PbHg2SeTe2 (I4/mmm)

PbHg2SeTe2 was modelled from SnGe2SeTe2 (I4/mmm; itself made from GeTe by substitution) by replacing Sn by Pb, then replacing Ge by Hg.

Method
Our DFT code relaxed the cell in r2SCAN, with our DFT code's soft PAW datasets, plane waves to 500 eV, Gaussian smearing of 0.1 eV. A copy was also relaxed with PBEsol (our DFT code) and the machine-learned potential MACE-MPA-0.

Computing times, on virtual CPUs of a shared AMD EPYC server
Method | k-points | One run
r2SCAN (our DFT code) | 9×9×9 | 78 s on 1 CPU
r2SCAN (VASP) | 9×9×9 | not given
PBEsol (our DFT code) | 9×9×9 | 51 s on 1 CPU
HLE17 (VASP) | 9×9×9 | not given
SCAN (VASP) | 9×9×9 | not given
HISS (our DFT code) | 5×5×5 | 71 s on 4 CPUs
HSE06 (VASP) | 5×5×5 | not given
MACE-MPA-0 | n/a | under 1 s on 1 CPU
One run is the wall time to compute the 6-atom cell from scratch, at fixed geometry with those k-points, plus any analysis of its bands, orbitals and charges, which differs between methods.

A machine-learned potential finds that this structure, once disturbed, distorts and gains at least 66 meV per atom. The density of states is a broadened average over interpolated bands, and can be 20% or more from the value at the Fermi level itself.

Structure
Tetragonal, I4/mmm (No. 139), with a = 4.269 Å, c = 18.968 Å
Hg 4e (0, 0, 0.3422)
Se 2b (0, 0, 1/2)
Pb 2a (0, 0, 0)
Te 4e (0, 0, 0.1690)

Properties
Property | r2SCAN | PBEsol | MACE-MPA-0
Formation energy (eV/atom) | −0.234 | −0.192 | −0.186
Volume per atom (Å³) | 28.81 | 27.50 | 30.09
Bulk modulus (GPa) | n/a | 54 | 31
Density of states at E_F (states/eV per atom) | 0.41 | 0.42 | n/a
Shear modulus (GPa) | n/a | 20 | 11
Debye temperature from elasticity (K) | n/a | 160 | 121
Highest phonon at Γ (cm⁻¹) | n/a | 112 | 77

It has no band gap in r2SCAN.

Stability
At 0 K, PBEsol finds no imaginary vibration at the zone centre, though MACE-MPA-0 finds a vibration that is very soft or unstable.